Crystal record: TaW3 (R-3m)

The starting structure is that of TaCo3 (R-3m), with Co replaced by W.

How was it computed?
PBEsol: plane-wave DFT (VASP), gave the structure
PET-OMAD-S: machine-learned potential, relaxed for itself

Computing times, on virtual CPUs of a shared server
Method | k-points | One run
PBEsol (VASP) | 6×6×6 | 2.6 min on 6 CPUs
MS2 (VASP) | 6×6×6 | 4.6 min on 6 CPUs
PET-OMAD-S | n/a | under 1 s on 1 CPU
One run is the wall time to compute the 12-atom cell from scratch, at fixed geometry with those k-points, plus any analysis of its bands, orbitals and charges, which differs between methods.

A machine-learned potential finds that this structure, once disturbed, distorts and gains at least 504 meV per atom. The density of states is a broadened average over interpolated bands, and can be 20% or more from the value at the Fermi level itself.

Where are the atoms?
data_TaW3
_symmetry_space_group_name_H-M 'R-3m'
_symmetry_Int_Tables_number 166
_cell_length_a 5.557
_cell_length_b 5.557
_cell_length_c 22.277
_cell_angle_alpha 90
_cell_angle_beta 90
_cell_angle_gamma 120
loop_
_atom_site_label
_atom_site_fract_x
_atom_site_fract_y
_atom_site_fract_z
Ta1 0 0 0
Ta2 0 0 0.2221
W1 0 0.5 0
W2 0.1676 0.3353 0.1109

What does the calculation predict?
Method | Formation energy (eV/atom) | Volume per atom (Å³) | Density of states within 0.4 eV of E_F (states/eV per atom)
PBEsol | 0.449 | 16.55 | 1.03
PET-OMAD-S | 0.476 | 16.57 | n/a

It has no band gap in PBEsol, and the states at the Fermi level are mainly W d.

What is known of its stability?
At 0 K, PET-OMAD-S finds it unstable, with imaginary vibration at the zone centre (down to 50i cm⁻¹). In PBEsol it is unstable against its elements.